Crystal record: ZrSn2TiO8 (I-4)

ZrSn2TiO8 was derived from Zr3GeO8 (I-42m) by replacing 66.7% of the Zr by Sn in an ordered pattern, then replacing Ge by Ti.

We optimised the atoms and lattice with plane-wave PBE in VASP, keeping the symmetry. For comparison we relaxed it with the machine-learned potential SevenNet-0.

Computing times, on virtual CPUs of a shared server
Method | k-points | One run
PBE (VASP) | 7×7×7 | 3.3 min on 4 CPUs
SevenNet-0 | n/a | under 1 s on 1 CPU
One run is the wall time to compute the 12-atom cell from scratch, at fixed geometry with those k-points, plus any analysis of its bands, orbitals and charges, which differs between methods.

A machine-learned potential finds that this structure, once disturbed, distorts and gains at least 15 meV per atom.

Tetragonal, I-4 (No. 82), with a = 5.063 Å, c = 10.694 Å
O 8g (0.298, 0.281, 0.1601), 8g (0.247, 0.300, 0.4136)
Ti 2a (0, 0, 0)
Sn 2b (0, 0, 1/2), 2d (1/2, 0, 1/4)
Zr 2c (0, 1/2, 1/4)

Zr has 8 O at 2.10 to 2.38 Å; Ti has 4 O at 1.88 Å; Sn has 8 O at 2.00 to 2.65 Å.

Property | Method and value
Band gap (eV) | PBE gives 2.29
Formation energy (eV/atom) | PBE gives −2.334, SevenNet-0 gives −2.345
Volume per atom (Å³) | PBE gives 11.42, SevenNet-0 gives 11.43
Harmonic-mean electron mass (m_e) | PBE gives 0.738
Harmonic-mean hole mass (m_e) | PBE gives 2.92

In PBE the gap is indirect; the valence edge is mainly O p.

At 0 K, SevenNet-0 finds a vibration that is very soft or unstable.